Relaxed structures: Te

Biaxial strain was applied to pure Te in the (0001) plane. Positive strain is tensile. The atoms and the rest of the lattice relaxed, so that the only stress is the imposed one.

Te (P3121), relaxed in PBEsol+D3(BJ) (GPAW):
{"group": "P3_121", "cell": {"a": 4.179, "c": 5.946}, "sites": [["Te", "3a", 0, 0.2942, "2/3"]]}

Te (P3121), -2% biaxial strain in the (0001) plane, relaxed in PBE+D3(BJ) (VASP):
{"group": "P3_121", "cell": {"a": 4.224, "c": 6.067}, "sites": [["Te", "3a", 0, 0.2888, "2/3"]]}

Te (P3121), -2% biaxial strain in the (0001) plane, relaxed in PBEsol+D3(BJ) (GPAW):
{"group": "P3_121", "cell": {"a": 4.095, "c": 6.043}, "sites": [["Te", "3a", 0, 0.2966, "2/3"]]}

Te (P3121), -2% biaxial strain in the (0001) plane, relaxed in r2SCAN+D4 (VASP):
{"group": "P3_121", "cell": {"a": 4.405, "c": 6.01}, "sites": [["Te", "3a", 0, 0.2676, "2/3"]]}

Te (P3121), -2% biaxial strain in the (0001) plane, relaxed in PBE+D4 (CP2K):
{"group": "P3_121", "cell": {"a": 4.285, "c": 6.015}, "sites": [["Te", "3a", 0, 0.2908, "2/3"]]}

Te (P3121), -1% biaxial strain in the (0001) plane, relaxed in PBE+D3(BJ) (VASP):
{"group": "P3_121", "cell": {"a": 4.267, "c": 6.021}, "sites": [["Te", "3a", 0, 0.2872, "2/3"]]}

Te (P3121), -1% biaxial strain in the (0001) plane, relaxed in PBEsol+D3(BJ) (GPAW):
{"group": "P3_121", "cell": {"a": 4.137, "c": 5.995}, "sites": [["Te", "3a", 0, 0.2955, "2/3"]]}

Te (P3121), -1% biaxial strain in the (0001) plane, relaxed in r2SCAN+D4 (VASP):
{"group": "P3_121", "cell": {"a": 4.45, "c": 5.972}, "sites": [["Te", "3a", 0, 0.2653, "2/3"]]}

Te (P3121), -1% biaxial strain in the (0001) plane, relaxed in PBE+D4 (CP2K):
{"group": "P3_121", "cell": {"a": 4.329, "c": 5.969}, "sites": [["Te", "3a", 0, 0.2889, "2/3"]]}

Te (P3121), +1% biaxial strain in the (0001) plane, relaxed in PBE+D3(BJ) (VASP):
{"group": "P3_121", "cell": {"a": 4.353, "c": 5.929}, "sites": [["Te", "3a", 0, 0.2837, "2/3"]]}

Te (P3121), +1% biaxial strain in the (0001) plane, relaxed in PBEsol+D3(BJ) (GPAW):
{"group": "P3_121", "cell": {"a": 4.221, "c": 5.899}, "sites": [["Te", "3a", 0, 0.293, "2/3"]]}

Te (P3121), +1% biaxial strain in the (0001) plane, relaxed in r2SCAN+D4 (VASP):
{"group": "P3_121", "cell": {"a": 4.54, "c": 5.898}, "sites": [["Te", "3a", 0, 0.2609, "2/3"]]}

Te (P3121), +1% biaxial strain in the (0001) plane, relaxed in PBE+D4 (CP2K):
{"group": "P3_121", "cell": {"a": 4.416, "c": 5.878}, "sites": [["Te", "3a", 0, 0.2849, "2/3"]]}

Te (P3121), +2% biaxial strain in the (0001) plane, relaxed in PBE+D3(BJ) (VASP) (doubtful):
{"group": "P3_121", "cell": {"a": 4.396, "c": 5.884}, "sites": [["Te", "3a", 0, 0.2819, "2/3"]]}

Te (P3121), +2% biaxial strain in the (0001) plane, relaxed in PBEsol+D3(BJ) (GPAW):
{"group": "P3_121", "cell": {"a": 4.263, "c": 5.85}, "sites": [["Te", "3a", 0, 0.2912, "2/3"]]}

Te (P3121), +2% biaxial strain in the (0001) plane, relaxed in r2SCAN+D4 (VASP):
{"group": "P3_121", "cell": {"a": 4.585, "c": 5.865}, "sites": [["Te", "3a", 0, 0.2585, "2/3"]]}

Te (P3121), +2% biaxial strain in the (0001) plane, relaxed in PBE+D4 (CP2K):
{"group": "P3_121", "cell": {"a": 4.46, "c": 5.833}, "sites": [["Te", "3a", 0, 0.2829, "2/3"]]}

Te (P3121), +2% biaxial strain in the (0001) plane, other dimensions held, relaxed in PBE+D3(BJ) (VASP):
{"group": "P3_121", "cell": {"a": 4.396, "c": 5.975}, "sites": [["Te", "3a", 0, 0.2785, "2/3"]]}

Te (P3121), +2% biaxial strain in the (0001) plane, other dimensions held, relaxed in PBEsol+D3(BJ) (GPAW):
{"group": "P3_121", "cell": {"a": 4.263, "c": 5.946}, "sites": [["Te", "3a", 0, 0.288, "2/3"]]}

Te (P3121), +2% biaxial strain in the (0001) plane, other dimensions held, relaxed in r2SCAN+D4 (VASP):
{"group": "P3_121", "cell": {"a": 4.585, "c": 5.936}, "sites": [["Te", "3a", 0, 0.2559, "2/3"]]}

Te (P3121), +2% biaxial strain in the (0001) plane, other dimensions held, relaxed in PBE+D4 (CP2K):
{"group": "P3_121", "cell": {"a": 4.46, "c": 5.923}, "sites": [["Te", "3a", 0, 0.2793, "2/3"]]}
